MgIn2As2Cl2 (R-3m)

MgIn2As2Cl2 was modelled from MgAl2P2I2 (R-3m; itself made from MgAl2Se4 by substitution) by replacing I by Cl, then replacing P by As, then replacing Al by In.

Structure relaxed by PBE+D3(BJ) in the program VASP. Also run on that structure: G0W0@PBE (VASP). Relaxed separately: the machine-learned potential PET-OMAD-S+D3(BJ).

Computing times, on virtual CPUs of a shared Intel Xeon (Granite Rapids) server
Method | k-points | One run
PBE+D3(BJ) (VASP) | 7×7×7 | not given
r2SCAN+D3(BJ)-ATM (our DFT code) | 7×7×7 | 50 s on 1 CPU
PBE0 (our DFT code) | 4×4×4 | 4.7 min on 1 CPU
G0W0@PBE (VASP) | 3×3×3 | not given
PET-OMAD-S+D3(BJ) | n/a | under 1 s on 1 CPU
One run is the wall time to compute the 7-atom cell from scratch, at fixed geometry with those k-points, plus any analysis of its bands, orbitals and charges, which differs between methods.

The G0W0@PBE gap is rough, as its k-mesh is coarse.

data_MgIn2As2Cl2
_symmetry_space_group_name_H-M 'R-3m'
_symmetry_Int_Tables_number 166
_cell_length_a 4.177
_cell_length_b 4.177
_cell_length_c 36.182
_cell_angle_alpha 90
_cell_angle_beta 90
_cell_angle_gamma 120
loop_
_atom_site_label
_atom_site_fract_x
_atom_site_fract_y
_atom_site_fract_z
Mg1 0 0 0
In1 0 0 0.1954
As1 0 0 0.111
Cl1 0 0 0.3018

Mg has 6 Cl at 2.67 Å.

Band gap (eV): PBE+D3(BJ) gives 0.40, G0W0@PBE gives 1.05
Formation energy (eV/atom): PBE+D3(BJ) gives −0.725, PET-OMAD-S+D3(BJ) gives −0.715
Volume per atom (Å³): PBE+D3(BJ) gives 26.04, PET-OMAD-S+D3(BJ) gives 24.65
Bulk modulus (GPa): PET-OMAD-S+D3(BJ) gives 31
Harmonic-mean electron mass (m_e): PBE+D3(BJ) gives 0.086
Harmonic-mean hole mass (m_e): PBE+D3(BJ) gives 0.23

In PBE+D3(BJ) the gap is nearly direct; the valence edge is mainly As p. The hybrid PBE0 in our DFT code disagrees on the band gap, giving 1.81 eV.

At 0 K, PBE+D3(BJ) finds no imaginary vibration at the zone centre.